Relaxed structures: W2C

Biaxial strain was applied to W2C in the (11-20) plane. Positive strain is tensile. The atoms and the rest of the lattice relaxed, so that the only stress is the imposed one.

W2C (P-31m), relaxed in AM05 (VASP):
{"group": "P-31m", "cell": {"a": 5.189, "c": 4.722}, "sites": [["C", "1a", 0, 0, 0], ["C", "2d", "1/3", "2/3", 0.5], ["W", "6k", 0, 0.3322, 0.2477]]}

W2C (P-31m), relaxed in rSCAN (VASP):
{"group": "P-31m", "cell": {"a": 5.231, "c": 4.746}, "sites": [["C", "1a", 0, 0, 0], ["C", "2d", "1/3", "2/3", 0.5], ["W", "6k", 0, 0.3319, 0.2479]]}

W2C (P-31m), relaxed in mBEEF (VASP):
{"group": "P-31m", "cell": {"a": 5.188, "c": 4.71}, "sites": [["C", "1a", 0, 0, 0], ["C", "2d", "1/3", "2/3", 0.5], ["W", "6k", 0, 0.3319, 0.2479]]}

W2C (P-31m), -2% biaxial strain in the (11-20) plane, relaxed in r2SCAN (VASP):
{"group": "C2/m", "cell": {"a": 5.332, "b": 8.886, "c": 4.653, "beta": 90.05}, "sites": [["C", "2a", 0, 0, 0], ["C", "4h", 0, 0.3336, 0.5], ["W", "4i", 0.1685, 0.5, 0.2468], ["W", "8j", 0.1679, 0.1665, 0.247]]}

W2C (P-31m), -2% biaxial strain in the (11-20) plane, relaxed in PBEsol (GPAW):
{"group": "C2/m", "cell": {"a": 5.296, "b": 8.829, "c": 4.641, "beta": 90.1}, "sites": [["C", "2a", 0, 0, 0], ["C", "4h", 0, 0.3337, 0.5], ["W", "4i", 0.1691, 0.5, 0.2468], ["W", "8j", 0.1679, 0.1665, 0.2474]]}

W2C (P-31m), -1% biaxial strain in the (11-20) plane, relaxed in r2SCAN (VASP):
{"group": "C2/m", "cell": {"a": 5.282, "b": 8.977, "c": 4.701, "beta": 90.03}, "sites": [["C", "2a", 0, 0, 0], ["C", "4h", 0, 0.3336, 0.5], ["W", "4i", 0.1685, 0.5, 0.2474], ["W", "8j", 0.1668, 0.1663, 0.2473]]}

W2C (P-31m), -1% biaxial strain in the (11-20) plane, relaxed in PBEsol (GPAW):
{"group": "C2/m", "cell": {"a": 5.246, "b": 8.919, "c": 4.689, "beta": 90.05}, "sites": [["C", "2a", 0, 0, 0], ["C", "4h", 0, 0.3336, 0.5], ["W", "4i", 0.1688, 0.5, 0.2475], ["W", "8j", 0.1668, 0.1663, 0.2477]]}

W2C (P-31m), +1% biaxial strain in the (11-20) plane, relaxed in r2SCAN (VASP):
{"group": "C2/m", "cell": {"a": 5.191, "b": 9.158, "c": 4.796, "beta": 90.05}, "sites": [["C", "2a", 0, 0, 0], ["C", "4h", 0, 0.3331, 0.5], ["W", "4i", 0.1673, 0.5, 0.7521], ["W", "8j", 0.1653, 0.1656, 0.7519]]}

W2C (P-31m), +1% biaxial strain in the (11-20) plane, relaxed in PBEsol (GPAW):
{"group": "C2/m", "cell": {"a": 5.159, "b": 9.099, "c": 4.783, "beta": 90.06}, "sites": [["C", "2a", 0, 0, 0], ["C", "4h", 0, 0.3331, 0.5], ["W", "4i", 0.1673, 0.5, 0.7517], ["W", "8j", 0.1652, 0.1656, 0.7518]]}

W2C (P-31m), +2% biaxial strain in the (11-20) plane, relaxed in r2SCAN (VASP):
{"group": "C2/m", "cell": {"a": 5.148, "b": 9.249, "c": 4.843, "beta": 90.1}, "sites": [["C", "2a", 0, 0, 0], ["C", "4h", 0, 0.3328, 0.5], ["W", "4i", 0.1663, 0.5, 0.7521], ["W", "8j", 0.1649, 0.1653, 0.7517]]}

W2C (P-31m), +2% biaxial strain in the (11-20) plane, relaxed in PBEsol (GPAW):
{"group": "C2/m", "cell": {"a": 5.115, "b": 9.19, "c": 4.831, "beta": 90.11}, "sites": [["C", "2a", 0, 0, 0], ["C", "4h", 0, 0.3328, 0.5], ["W", "4i", 0.1662, 0.5, 0.7514], ["W", "8j", 0.1645, 0.1654, 0.7518]]}

W2C (P-31m), +2% biaxial strain in the (11-20) plane, relaxed in AM05 (VASP):
{"group": "C2/m", "cell": {"a": 5.101, "b": 9.169, "c": 4.815, "beta": 90.11}, "sites": [["C", "2a", 0, 0, 0], ["C", "4h", 0, 0.3328, 0.5], ["W", "4i", 0.1657, 0.5, 0.7515], ["W", "8j", 0.1644, 0.1656, 0.7521]]}

W2C (P-31m), +2% biaxial strain in the (11-20) plane, relaxed in rSCAN (VASP):
{"group": "C2/m", "cell": {"a": 5.145, "b": 9.241, "c": 4.84, "beta": 90.09}, "sites": [["C", "2a", 0, 0, 0], ["C", "4h", 0, 0.3329, 0.5], ["W", "4i", 0.1663, 0.5, 0.7521], ["W", "8j", 0.1648, 0.1653, 0.7516]]}

W2C (P-31m), +2% biaxial strain in the (11-20) plane, relaxed in mBEEF (VASP):
{"group": "C2/m", "cell": {"a": 5.101, "b": 9.167, "c": 4.804, "beta": 90.09}, "sites": [["C", "2a", 0, 0, 0], ["C", "4h", 0, 0.3329, 0.5], ["W", "4i", 0.1661, 0.5, 0.7518], ["W", "8j", 0.1646, 0.1654, 0.7517]]}

W2C (P-31m), +2% biaxial strain in the (11-20) plane, other dimensions held, relaxed in r2SCAN (VASP):
{"group": "C2/m", "cell": {"a": 5.235, "b": 9.249, "c": 4.843, "beta": 90.0}, "sites": [["C", "2a", 0, 0, 0], ["C", "4h", 0, 0.3331, 0.5], ["W", "4i", 0.168, 0.5, 0.2486], ["W", "8j", 0.1651, 0.1652, 0.2492]]}

W2C (P-31m), +2% biaxial strain in the (11-20) plane, other dimensions held, relaxed in PBEsol (GPAW):
{"group": "C2/m", "cell": {"a": 5.202, "b": 9.19, "c": 4.831, "beta": 90.0}, "sites": [["C", "2a", 0, 0, 0], ["C", "4h", 0, 0.3331, 0.5], ["W", "4i", 0.1679, 0.5, 0.2491], ["W", "8j", 0.1648, 0.1652, 0.2493]]}
